Relaxed structures: Al2B5N4As3

In Al2B5N4As3, every As atom was replaced by P or Sb. Each began in the structure of Al2B5N4As3, and the atoms and the lattice relaxed within its symmetry.

Al2B5N4As3 (R3m), unstable to distortion according to a learned potential, relaxed in rev-vdW-DF2 (VASP):
{"group": "R3m", "cell": {"a": 2.914, "c": 61.891}, "sites": [["Al", "3a", 0, 0, 0.4534], ["Al", "3a", 0, 0, 0.6987], ["As", "3a", 0, 0, 0.4136], ["As", "3a", 0, 0, 0.5391], ["As", "3a", 0, 0, 0.6557], ["B", "3a", 0, 0, 0.1567], ["B", "3a", 0, 0, 0.2723], ["B", "3a", 0, 0, 0.5726], ["B", "3a", 0, 0, 0.857], ["B", "3a", 0, 0, 0.9719], ["N", "3a", 0, 0, 0.1326], ["N", "3a", 0, 0, 0.2472], ["N", "3a", 0, 0, 0.8324], ["N", "3a", 0, 0, 0.947]]}

Al2B5N4P3 (R3m), unstable to distortion according to a learned potential, relaxed in rev-vdW-DF2 (VASP):
{"group": "R3m", "cell": {"a": 2.845, "c": 58.759}, "sites": [["Al", "3a", 0, 0, 0.4501], ["Al", "3a", 0, 0, 0.7004], ["B", "3a", 0, 0, 0.1557], ["B", "3a", 0, 0, 0.2738], ["B", "3a", 0, 0, 0.5722], ["B", "3a", 0, 0, 0.8579], ["B", "3a", 0, 0, 0.9755], ["N", "3a", 0, 0, 0.13], ["N", "3a", 0, 0, 0.2474], ["N", "3a", 0, 0, 0.8316], ["N", "3a", 0, 0, 0.949], ["P", "3a", 0, 0, 0.4098], ["P", "3a", 0, 0, 0.5388], ["P", "3a", 0, 0, 0.6579]]}

Al2B5N4Sb3 (R3m), unstable to distortion according to a learned potential, relaxed in rev-vdW-DF2 (VASP):
{"group": "R3m", "cell": {"a": 3.019, "c": 66.871}, "sites": [["Al", "3a", 0, 0, 0.4559], ["Al", "3a", 0, 0, 0.7025], ["B", "3a", 0, 0, 0.1561], ["B", "3a", 0, 0, 0.2709], ["B", "3a", 0, 0, 0.5743], ["B", "3a", 0, 0, 0.8535], ["B", "3a", 0, 0, 0.9677], ["N", "3a", 0, 0, 0.1339], ["N", "3a", 0, 0, 0.248], ["N", "3a", 0, 0, 0.8313], ["N", "3a", 0, 0, 0.9452], ["Sb", "3a", 0, 0, 0.4155], ["Sb", "3a", 0, 0, 0.5396], ["Sb", "3a", 0, 0, 0.6555]]}

Al2B5N4P3 (R3m), held on the lattice of Al2B5N4As3, relaxed in r2SCAN+rVV10 (VASP):
{"group": "R3m", "cell": {"a": 2.908, "c": 61.74}, "sites": [["Al", "3a", 0, 0, 0.3081], ["Al", "3a", 0, 0, 0.5443], ["B", "3a", 0, 0, 0.0286], ["B", "3a", 0, 0, 0.1403], ["B", "3a", 0, 0, 0.4288], ["B", "3a", 0, 0, 0.7289], ["B", "3a", 0, 0, 0.8411], ["N", "3a", 0, 0, 0.0539], ["N", "3a", 0, 0, 0.1654], ["N", "3a", 0, 0, 0.7539], ["N", "3a", 0, 0, 0.8654], ["P", "3a", 0, 0, 0.3479], ["P", "3a", 0, 0, 0.4606], ["P", "3a", 0, 0, 0.5826]]}

Al2B5N4P3 (R3m), held on the lattice of Al2B5N4As3, relaxed in rev-vdW-DF2 (VASP):
{"group": "R3m", "cell": {"a": 2.914, "c": 61.88}, "sites": [["Al", "3a", 0, 0, 0.3073], ["Al", "3a", 0, 0, 0.5446], ["B", "3a", 0, 0, 0.0287], ["B", "3a", 0, 0, 0.1405], ["B", "3a", 0, 0, 0.4288], ["B", "3a", 0, 0, 0.7289], ["B", "3a", 0, 0, 0.8412], ["N", "3a", 0, 0, 0.0539], ["N", "3a", 0, 0, 0.1655], ["N", "3a", 0, 0, 0.7539], ["N", "3a", 0, 0, 0.8655], ["P", "3a", 0, 0, 0.3476], ["P", "3a", 0, 0, 0.4606], ["P", "3a", 0, 0, 0.5831]]}
